Relaxed structures: WMo3S6Se2

One point defect at a time was put into WMo3S6Se2: S vacancy (site 2 of 3); Mo vacancy (site 1 of 2); W-on-Mo antisite (site 1 of 2). The perfect cell has 36 atoms. Its lattice was held, and the atoms relaxed.

A neutral S vacancy (site 2 of 3) in WMo3S6Se2 (P-6m2), 36-atom cell, relaxed in PBE+D3(BJ) (VASP):
{"group": "P31m", "cell": {"a": 5.51, "c": 24.484}, "sites": [["Mo", "1a", 0, 0, 0.4996], ["Mo", "2b", "1/3", "2/3", 0.4995], ["Mo", "3c", 0, 0.6649, 0.2548], ["Mo", "3c", 0, 0.6667, 0.7455], ["S", "1a", 0, 0, 0.1938], ["S", "1a", 0, 0, 0.682], ["S", "1a", 0, 0, 0.809], ["S", "2b", "1/3", "2/3", 0.1909], ["S", "2b", "1/3", "2/3", 0.3183], ["S", "2b", "1/3", "2/3", 0.682], ["S", "2b", "1/3", "2/3", 0.809], ["S", "3c", 0, 0.6666, 0.563], ["S", "3c", 0, 0.667, 0.436], ["Se", "3c", 0, 0.6665, 0.9296], ["Se", "3c", 0, 0.6671, 0.0706], ["W", "1a", 0, 0, 0], ["W", "2b", "1/3", "2/3", 0.0001]]}

A neutral Mo vacancy (site 1 of 2) in WMo3S6Se2 (P-6m2), 36-atom cell, spin-polarized, relaxed in PBE+D3(BJ) (VASP):
{"group": "P31m", "cell": {"a": 5.51, "c": 24.484}, "sites": [["Mo", "1a", 0, 0, 0.7455], ["Mo", "2b", "1/3", "2/3", 0.2536], ["Mo", "2b", "1/3", "2/3", 0.7455], ["Mo", "3c", 0, 0.3336, 0.4987], ["S", "1a", 0, 0, 0.4352], ["S", "1a", 0, 0, 0.5621], ["S", "2b", "1/3", "2/3", 0.4351], ["S", "2b", "1/3", "2/3", 0.5621], ["S", "3c", 0, 0.3333, 0.8091], ["S", "3c", 0, 0.3333, 0.682], ["S", "3c", 0, 0.346, 0.1907], ["S", "3c", 0, 0.3476, 0.317], ["Se", "1a", 0, 0, 0.0725], ["Se", "1a", 0, 0, 0.9315], ["Se", "2b", "1/3", "2/3", 0.0726], ["Se", "2b", "1/3", "2/3", 0.9314], ["W", "3c", 0, 0.3337, 0.002]]}

A neutral W-on-Mo antisite (site 1 of 2) in WMo3S6Se2 (P-6m2), 36-atom cell, relaxed in PBE+D3(BJ) (VASP):
{"group": "P31m", "cell": {"a": 5.51, "c": 24.484}, "sites": [["Mo", "1a", 0, 0, 0.7457], ["Mo", "2b", "1/3", "2/3", 0.2544], ["Mo", "2b", "1/3", "2/3", 0.7457], ["Mo", "3c", 0, 0.3333, 0.5001], ["S", "1a", 0, 0, 0.4366], ["S", "1a", 0, 0, 0.5636], ["S", "2b", "1/3", "2/3", 0.4366], ["S", "2b", "1/3", "2/3", 0.5636], ["S", "3c", 0, 0.3329, 0.1907], ["S", "3c", 0, 0.3329, 0.318], ["S", "3c", 0, "1/3", 0.6822], ["S", "3c", 0, "1/3", 0.8092], ["Se", "1a", 0, 0, 0.0703], ["Se", "1a", 0, 0, 0.9294], ["Se", "2b", "1/3", "2/3", 0.0703], ["Se", "2b", "1/3", "2/3", 0.9294], ["W", "1a", 0, 0, 0.2544], ["W", "3c", 0, 0.3333, 0.9999]]}
